Relaxed structures: ZrS

In ZrS, one Zr atom in 16 was replaced by Pd or Ir. All runs used one cell of 32 atoms, in which the atoms and the lattice relaxed.

ZrS (P4/nmm), relaxed in HSE03:
{"group": "P4/nmm", "origin": 2, "cell": {"a": 3.578, "c": 5.522}, "sites": [["S", "2c", 0.25, 0.25, 0.6998], ["Zr", "2c", 0.25, 0.25, 0.1859]]}

Pd substituting for Zr in ZrS (P4/nmm), 1 in 16, relaxed in r2SCAN (doubtful: the cells may differ in a second way, such as a distortion that only some of them made, so their differences needn't come from the stated change):
32
Lattice="0.0199 -7.1784 -5.4999 -7.1784 0.0199 -5.4999 0.0651 7.2634 -5.6114" pbc="T T T"
S -5.28 0.119 -12.654
Zr -7.059 -1.661 -12.081
Zr -3.45 -1.647 -12.14
Zr -7.046 1.949 -12.14
Zr -3.453 1.945 -12.144
Zr -7.069 5.528 -12.072
Zr -7.116 -5.277 -12.022
Zr -1.81 -0.021 -10.054
Zr -5.42 3.589 -10.054
Zr -5.456 -3.684 -9.986
Zr -5.443 -0.045 -10.036
S 0.021 -1.779 -9.486
S 0.006 1.782 -9.486
S -3.616 5.404 -9.486
S -3.609 -1.808 -9.429
S -3.609 1.789 -9.42
S -3.528 -5.328 -9.275
S -5.368 0.031 -7.255
S -1.729 0.074 -7.159
S -5.324 3.669 -7.159
S -1.67 3.728 -7.245
S -5.34 -3.508 -7.107
S -1.711 -3.511 -7.143
Zr -3.445 1.954 -6.622
Zr -3.497 -1.737 -6.522
Pd -5.052 0.346 -4.912
Zr -1.904 -0.077 -4.486
Zr -1.83 3.569 -4.548
Zr -1.88 -3.68 -4.446
S -0.047 -1.846 -3.913
S -0.029 1.77 -3.929
S -1.728 0.039 -1.607

Pd substituting for Zr in ZrS (P4/nmm), 1 in 16, relaxed in PBEsol:
32
Lattice="-0.0061 -7.1336 -5.4238 -7.1336 -0.0061 -5.4238 0.0227 7.1502 -5.445" pbc="T T T"
S -5.312 0.033 -12.445
Zr -7.122 -5.32 -11.857
Zr -7.089 -1.743 -11.904
Zr -3.519 -1.746 -11.931
Zr -7.092 1.827 -11.931
Zr -3.516 1.829 -11.897
Zr -7.063 5.41 -11.833
Zr -5.428 -3.675 -9.815
Zr -5.39 -0.044 -9.846
Zr -1.847 -0.04 -9.809
Zr -5.385 3.498 -9.809
S -3.623 -1.841 -9.251
S -0.007 -1.789 -9.267
S -0.019 1.695 -9.26
S -3.651 5.327 -9.26
S -3.544 -5.326 -9.154
S -3.613 1.733 -9.221
S -5.328 0.018 -7.147
S -1.693 3.652 -7.066
S -5.336 -3.527 -7.005
S -1.755 -3.537 -7.024
S -1.767 0.018 -7.017
S -5.328 3.578 -7.017
Zr -3.462 1.884 -6.514
Zr -3.532 -1.77 -6.433
Pd -5.071 0.274 -4.807
Zr -1.887 -0.076 -4.391
Zr -1.803 3.542 -4.417
Zr -1.86 -3.642 -4.344
S -0.043 -1.825 -3.831
S -0.053 1.729 -3.828
S -1.739 0.016 -1.581

Pd substituting for Zr in ZrS (P4/nmm), 1 in 16, relaxed in HSE03 (doubtful: the cells may differ in a second way, such as a distortion that only some of them made, so their differences needn't come from the stated change):
32
Lattice="0.0117 -7.1524 -5.4789 -7.1524 0.0117 -5.4789 0.0499 7.2139 -5.5597" pbc="T T T"
S -5.279 0.094 -12.587
Zr -3.453 -1.663 -12.074
Zr -7.035 1.919 -12.074
Zr -3.463 1.91 -12.071
Zr -7.106 -5.271 -11.967
Zr -7.05 -1.677 -12.018
Zr -7.055 5.482 -11.998
Zr -5.437 -0.064 -9.981
Zr -1.817 -0.038 -9.997
Zr -5.411 3.556 -9.997
Zr -5.452 -3.681 -9.935
S -3.609 -1.817 -9.373
S 0.005 -1.786 -9.417
S -3.613 1.76 -9.362
S -0.017 1.752 -9.412
S -3.62 5.356 -9.412
S -3.532 -5.323 -9.25
S -5.342 0.031 -7.225
S -1.675 3.698 -7.197
S -5.322 -3.499 -7.09
S -1.716 -3.507 -7.119
S -1.735 0.062 -7.118
S -5.311 3.638 -7.118
Zr -3.436 1.937 -6.571
Zr -3.491 -1.745 -6.488
Pd -5.069 0.304 -4.884
Zr -1.902 -0.091 -4.456
Zr -1.824 3.549 -4.513
Zr -1.876 -3.667 -4.427
S -0.054 -1.846 -3.879
S -0.038 1.752 -3.894
S -1.719 0.039 -1.611

Pd substituting for Zr in ZrS (P4/nmm), 1 in 16, relaxed in HSE06 (doubtful: the cells may differ in a second way, such as a distortion that only some of them made, so their differences needn't come from the stated change):
32
Lattice="0.0106 -7.1444 -5.4797 -7.1444 0.0106 -5.4797 0.0519 7.2069 -5.5619" pbc="T T T"
S -5.271 0.095 -12.594
Zr -3.448 -1.655 -12.074
Zr -7.022 1.918 -12.074
Zr -3.456 1.91 -12.073
Zr -7.099 -5.262 -11.965
Zr -7.038 -1.672 -12.015
Zr -7.046 5.475 -11.997
Zr -5.434 -0.068 -9.987
Zr -1.812 -0.039 -10.005
Zr -5.405 3.554 -10.005
Zr -5.451 -3.68 -9.938
S -3.604 -1.814 -9.372
S 0.006 -1.783 -9.418
S -3.609 1.757 -9.358
S -0.018 1.752 -9.412
S -3.614 5.348 -9.412
S -3.529 -5.318 -9.251
S -5.337 0.03 -7.225
S -1.672 3.694 -7.202
S -5.316 -3.494 -7.098
S -1.713 -3.502 -7.129
S -1.732 0.063 -7.122
S -5.303 3.634 -7.122
Zr -3.429 1.937 -6.565
Zr -3.484 -1.743 -6.485
Pd -5.067 0.299 -4.883
Zr -1.901 -0.095 -4.458
Zr -1.821 3.545 -4.516
Zr -1.878 -3.667 -4.433
S -0.055 -1.844 -3.875
S -0.036 1.751 -3.893
S -1.715 0.04 -1.618

Ir substituting for Zr in ZrS (P4/nmm), 1 in 16, relaxed in r2SCAN (doubtful: the cells may differ in a second way, such as a distortion that only some of them made, so their differences needn't come from the stated change):
32
Lattice="-0.029 -7.175 -5.5146 -7.3129 0.1089 -5.693 -0.1089 7.3129 -5.693" pbc="T T T"
S -7.364 -1.687 -15.192
S -5.624 0.212 -12.827
Zr -3.855 -1.556 -12.263
Zr -3.868 2.04 -12.319
Zr -5.472 0.06 -10.216
Zr -5.49 3.71 -10.219
Zr -5.476 -3.594 -10.149
Zr -1.818 0.064 -10.149
S -7.301 -1.715 -9.605
S -3.672 -1.739 -9.627
S -7.304 1.893 -9.647
S -3.697 1.889 -9.605
S -3.709 5.501 -9.647
S -3.616 -5.361 -9.499
S -0.165 1.957 -9.295
S -5.388 -0.024 -7.42
S -5.542 3.762 -7.335
S -5.525 -3.455 -7.199
S -2.009 -3.403 -7.25
S -1.956 0.114 -7.199
S -1.962 3.754 -7.221
Zr -0.234 -5.178 -6.817
Zr -0.139 -1.653 -6.626
Zr -3.758 1.925 -6.638
Zr -0.125 1.917 -6.627
Zr -0.133 5.55 -6.638
Zr -3.712 -1.7 -6.513
Ir -6.191 0.78 -5.388
Zr -1.803 3.595 -4.556
Zr -1.758 -3.653 -4.524
Zr -1.809 -0.03 -4.526
S -1.861 0.021 -1.642

Ir substituting for Zr in ZrS (P4/nmm), 1 in 16, relaxed in PBEsol:
32
Lattice="-0.0022 -7.112 -5.4475 -7.171 0.0568 -5.5225 -0.0568 7.171 -5.5225" pbc="T T T"
S -7.136 -1.676 -14.843
S -5.441 0.096 -12.516
Zr -3.67 -1.674 -12.019
Zr -3.641 1.86 -12.047
Zr -7.221 5.449 -12.02
Zr -5.392 -3.589 -9.947
Zr -1.755 0.048 -9.947
Zr -5.429 0.085 -9.934
Zr -5.406 3.586 -9.902
S -7.148 -1.756 -9.368
S -3.606 -1.739 -9.39
S -7.185 1.841 -9.389
S -3.588 1.804 -9.368
S -3.601 5.371 -9.373
S -3.611 -5.379 -9.32
S -0.096 1.866 -9.076
S -5.317 -0.027 -7.224
S -1.914 -3.43 -7.1
S -5.375 3.622 -7.132
S -1.852 3.622 -7.059
S -5.371 -3.499 -7.032
S -1.845 0.026 -7.032
Zr -0.134 -5.211 -6.746
Zr -0.033 -1.76 -6.525
Zr -3.622 1.82 -6.497
Zr -0.058 1.828 -6.466
Zr -3.632 -1.712 -6.386
Ir -5.963 0.619 -5.068
Zr -1.733 -3.611 -4.432
Zr -1.759 0.005 -4.379
Zr -1.782 3.552 -4.397
S -1.796 -0.026 -1.609

Ir substituting for Zr in ZrS (P4/nmm), 1 in 16, relaxed in HSE03 (doubtful: the cells may differ in a second way, such as a distortion that only some of them made, so their differences needn't come from the stated change):
32
Lattice="-0.0247 -7.1369 -5.5088 -7.252 0.0904 -5.6583 -0.0904 7.252 -5.6583" pbc="T T T"
S -7.289 -1.704 -15.12
S -5.555 0.175 -12.77
Zr -3.806 1.994 -12.261
Zr -3.797 -1.583 -12.21
Zr -5.423 0.043 -10.172
Zr -5.436 3.671 -10.17
Zr -5.433 -3.587 -10.117
Zr -1.793 0.053 -10.117
S -7.238 -1.724 -9.555
S -3.638 -1.742 -9.581
S -7.239 1.86 -9.6
S -3.656 1.858 -9.555
S -3.659 5.441 -9.586
S -3.585 -5.343 -9.461
S -0.139 1.92 -9.25
S -5.351 -0.029 -7.395
S -5.48 3.711 -7.296
S -5.473 -3.454 -7.174
S -1.986 -3.394 -7.233
S -1.926 0.094 -7.174
S -1.923 3.705 -7.188
Zr -0.218 -5.162 -6.812
Zr -0.122 -1.665 -6.603
Zr -3.71 1.884 -6.599
Zr -0.101 1.882 -6.595
Zr -0.102 5.492 -6.599
Zr -3.684 -1.696 -6.48
Ir -6.126 0.746 -5.336
Zr -1.74 -3.64 -4.515
Zr -1.799 -0.034 -4.512
Zr -1.79 3.571 -4.531
S -1.839 0.01 -1.638

Ir substituting for Zr in ZrS (P4/nmm), 1 in 16, relaxed in HSE06 (doubtful: the cells may differ in a second way, such as a distortion that only some of them made, so their differences needn't come from the stated change):
32
Lattice="-0.0231 -7.1321 -5.5085 -7.2484 0.0932 -5.6597 -0.0932 7.2484 -5.6597" pbc="T T T"
S -7.286 -1.707 -15.116
S -5.554 0.179 -12.776
Zr -3.813 1.999 -12.26
Zr -3.799 -1.576 -12.208
Zr -5.415 0.04 -10.177
Zr -5.43 3.672 -10.178
Zr -5.421 -3.585 -10.115
Zr -1.79 0.046 -10.115
S -7.233 -1.72 -9.551
S -3.633 -1.742 -9.58
S -7.234 1.859 -9.598
S -3.655 1.858 -9.551
S -3.659 5.439 -9.585
S -3.575 -5.338 -9.456
S -0.141 1.921 -9.254
S -5.345 -0.03 -7.396
S -5.48 3.713 -7.301
S -5.472 -3.447 -7.184
S -1.987 -3.388 -7.239
S -1.928 0.097 -7.184
S -1.925 3.706 -7.193
Zr -0.221 -5.154 -6.806
Zr -0.125 -1.655 -6.6
Zr -3.711 1.888 -6.596
Zr -0.102 1.882 -6.596
Zr -0.107 5.491 -6.596
Zr -3.681 -1.694 -6.476
Ir -6.128 0.753 -5.347
Zr -1.739 -3.636 -4.517
Zr -1.799 -0.038 -4.518
Zr -1.788 3.568 -4.535
S -1.84 0.012 -1.641
